Relaxed structures: Ag2GeS3

The amount of Cd in Ag2GeS3 was varied, by putting it in place of one Ag atom in cells of 36 and 12 atoms. In each cell the atoms and the lattice relaxed.

Ag2GeS3 (Cmc21), relaxed in r2SCAN+rVV10:
{"group": "Cmc2_1", "cell": {"a": 11.668, "b": 7.028, "c": 6.42}, "sites": [["Ag", "8b", 0.1521, 0.1429, 0.5014], ["Ge", "4a", 0, 0.3415, 0.9716], ["S", "4a", 0, 0.3587, 0.3351], ["S", "8b", 0.1584, 0.1974, 0.8888]]}

Cd substituting for Ag in Ag2GeS3 (Cmc21), 8.33% Cd, relaxed in r2SCAN:
36
Lattice="5.8763 -3.4998 -6.5904 -5.8692 -3.4978 -6.5853 0.0017 7.0137 -6.5966" pbc="T T T"
S -1.837 1.274 -17.267
S 1.851 1.303 -17.249
S -0.003 2.547 -14.351
S -0.016 -4.501 -14.185
S -3.983 2.173 -13.956
S 3.981 2.181 -13.96
S -1.833 -1.363 -13.913
S 1.837 -1.34 -13.916
Ge 0.008 -2.378 -13.311
Ag -1.703 1.042 -13.131
Ag 1.75 1.079 -13.142
S 0.012 -2.521 -10.979
S -0.004 4.515 -10.932
S -4.01 -2.175 -10.586
S 4.023 -2.162 -10.626
S -1.837 1.387 -10.63
S 1.842 1.373 -10.637
Ge -0.03 -4.652 -10.115
Ge 0.01 2.412 -10.061
Ag -1.812 -1.022 -9.889
Ag 1.827 -1.029 -9.853
Ag -4.108 2.383 -9.829
Ag 4.105 2.38 -9.834
S 0.039 2.568 -7.709
S -1.803 -1.267 -7.346
S 1.796 -1.278 -7.342
Ge -0.033 4.684 -6.802
Ge 0.018 -2.403 -6.739
Cd -3.946 -2.428 -6.592
Ag 3.938 -2.438 -6.601
Ag 1.807 1.107 -6.506
Ag -1.788 1.171 -6.55
S 0.003 4.46 -4.454
Ge 0.002 2.372 -3.486
Ag -1.834 -1.054 -3.269
Ag 1.887 -1.096 -3.308

Cd substituting for Ag in Ag2GeS3 (Cmc21), 8.33% Cd, relaxed in PBEsol:
36
Lattice="5.8089 -3.4418 -6.5448 -5.8032 -3.4391 -6.5412 0.0005 6.896 -6.5513" pbc="T T T"
S -1.855 1.218 -17.153
S 1.855 1.248 -17.126
S -0.002 2.474 -14.21
S -0.022 -4.434 -14.105
S 1.846 -1.254 -13.856
S -3.91 2.15 -13.881
S 3.908 2.202 -13.874
S -1.846 -1.277 -13.848
Ge 0.007 -2.289 -13.235
Ag -1.711 1.074 -13.029
Ag 1.758 1.108 -13.043
S 0.012 -2.442 -10.896
S -0.004 4.456 -10.843
S -3.939 -2.183 -10.558
S 3.944 -2.172 -10.572
S -1.85 1.297 -10.569
S 1.847 1.285 -10.576
Ge -0.036 -4.582 -10.032
Ge 0.005 2.33 -9.993
Ag -1.804 -1.074 -9.805
Ag 1.805 -1.074 -9.766
Ag -4.04 2.314 -9.777
Ag 4.029 2.309 -9.771
S 0.021 2.485 -7.637
S -1.79 -1.198 -7.314
S 1.823 -1.222 -7.299
Ge 0.03 -2.341 -6.682
Ge -0.041 4.618 -6.748
Cd -3.895 -2.364 -6.537
Ag 3.929 -2.345 -6.527
Ag 1.8 1.131 -6.483
Ag -1.802 1.184 -6.496
S -0.005 4.414 -4.391
Ge 0.002 2.304 -3.468
Ag 1.858 -1.104 -3.267
Ag -1.817 -1.08 -3.236

Cd substituting for Ag in Ag2GeS3 (Cmc21), 8.33% Cd, relaxed in r2SCAN+rVV10:
36
Lattice="5.7989 -3.4861 -6.5657 -5.7915 -3.4845 -6.5599 0.0023 7.0017 -6.5795" pbc="T T T"
S -1.834 1.275 -17.213
S 1.849 1.314 -17.192
S -0.011 2.556 -14.319
S -0.024 -4.49 -14.138
S -1.834 -1.361 -13.861
S 1.836 -1.342 -13.868
S -3.905 2.171 -13.912
S 3.897 2.166 -13.919
Ge 0.006 -2.372 -13.268
Ag -1.646 1.021 -13.078
Ag 1.673 1.055 -13.101
S 0.012 -2.516 -10.947
S -0.007 4.517 -10.912
S 3.945 -2.138 -10.587
S -1.837 1.405 -10.6
S 1.841 1.388 -10.618
S -3.932 -2.156 -10.533
Ge -0.033 -4.638 -10.086
Ge 0.012 2.422 -10.037
Ag -1.744 -0.98 -9.853
Ag 1.759 -0.985 -9.817
Ag -4.095 2.412 -9.781
Ag 4.09 2.394 -9.783
S 0.056 2.572 -7.696
S 1.799 -1.267 -7.325
S -1.785 -1.244 -7.329
Ge -0.032 4.678 -6.789
Ge 0.023 -2.388 -6.723
Ag 3.904 -2.463 -6.571
Cd -3.896 -2.431 -6.566
Ag 1.741 1.084 -6.453
Ag -1.712 1.167 -6.513
S 0.006 4.448 -4.454
Ge 0.001 2.374 -3.47
Ag 1.836 -1.073 -3.285
Ag -1.782 -1.017 -3.245

Cd substituting for Ag in Ag2GeS3 (Cmc21), 25% Cd, relaxed in r2SCAN:
12
Lattice="0.0282 -0.4036 -6.7477 -5.847 -3.4516 -0.188 -5.8638 3.4781 0.2388" pbc="T T T"
Ag -1.786 0.672 -6.666
Ge -5.853 0.596 -6.634
S -3.994 -2.359 -4.373
S -7.696 -2.336 -4.364
S -5.84 0.847 -4.256
Ge -5.857 -1.365 -3.657
Ag -3.947 2.127 -3.075
Ag -7.703 2.168 -3.101
S -5.842 -1.063 -1.388
S -7.669 2.197 -0.588
S -4.061 2.166 -0.571
Cd -9.869 1.087 0.093

Cd substituting for Ag in Ag2GeS3 (Cmc21), 25% Cd, relaxed in PBEsol:
12
Lattice="0.0183 -0.3818 -6.6797 -5.7839 -3.4095 -0.1858 -5.7978 3.4317 0.2196" pbc="T T T"
Ag -7.55 -2.7 -6.783
Ge -5.793 0.614 -6.576
S -3.92 -2.358 -4.325
S -7.658 -2.346 -4.333
S -5.786 0.862 -4.206
Ge -5.806 -1.369 -3.623
Ag -7.635 2.123 -3.083
Ag -3.917 2.095 -3.073
S -5.794 -1.023 -1.336
S -3.98 2.146 -0.609
S -7.589 2.213 -0.616
Cd -9.752 1.083 0.071

Cd substituting for Ag in Ag2GeS3 (Cmc21), 25% Cd, relaxed in r2SCAN+rVV10:
12
Lattice="0.0285 -0.431 -6.7357 -5.7969 -3.4239 -0.2029 -5.8101 3.4443 0.255" pbc="T T T"
Ge -5.801 0.537 -6.614
Ag -1.741 0.606 -6.632
S -7.644 -2.32 -4.374
S -3.946 -2.346 -4.382
S -5.786 0.843 -4.256
Ge -5.806 -1.361 -3.659
Ag -7.626 2.14 -3.078
Ag -3.927 2.101 -3.044
S -5.794 -1.05 -1.392
S -4.008 2.121 -0.563
S -7.61 2.161 -0.585
Cd -9.799 1.049 0.109
